Relaxed structures: CoSn2

In CoSn2, every Sn atom was replaced by Ga or Ge. Each began in the structure of CoSn2, and the atoms and the lattice relaxed within its symmetry.

CoSn2 (I4/mcm), relaxed in vdW-DF3-opt2 (Quantum ESPRESSO):
{"group": "I4/mcm", "cell": {"a": 6.328, "c": 5.445}, "sites": [["Co", "4a", 0, 0, 0.25], ["Sn", "8h", 0.1661, 0.3339, 0.5]]}

CoSn2 (I4/mcm), relaxed in LAK (VASP):
{"group": "I4/mcm", "cell": {"a": 6.411, "c": 5.494}, "sites": [["Co", "4a", 0, 0, 0.25], ["Sn", "8h", 0.1675, 0.3325, 0.5]]}

CoGa2 (P4/mmm), relaxed in LDA (GPAW):
{"group": "P4/mmm", "cell": {"a": 4.041, "c": 2.611}, "sites": [["Co", "1b", 0, 0, 0.5], ["Ga", "2f", 0, 0.5, 0]]}

CoGa2 (P4/mmm), relaxed in LAK (VASP):
{"group": "P4/mmm", "cell": {"a": 4.165, "c": 2.648}, "sites": [["Co", "1b", 0, 0, 0.5], ["Ga", "2f", 0, 0.5, 0]]}

CoGa2 (P4/mmm), relaxed in HSE06 (our DFT code):
{"group": "P4/mmm", "cell": {"a": 4.083, "c": 2.624}, "sites": [["Co", "1b", 0, 0, 0.5], ["Ga", "2f", 0, 0.5, 0]]}

CoGe2 (I4/mcm), relaxed in vdW-DF3-opt2 (Quantum ESPRESSO):
{"group": "I4/mcm", "cell": {"a": 5.729, "c": 5.057}, "sites": [["Co", "4a", 0, 0, 0.25], ["Ge", "8h", 0.1591, 0.3409, 0.5]]}

CoGe2 (I4/mcm), relaxed in LDA (GPAW):
{"group": "I4/mcm", "cell": {"a": 5.646, "c": 4.98}, "sites": [["Co", "4a", 0, 0, 0.25], ["Ge", "8h", 0.1594, 0.3406, 0.5]]}
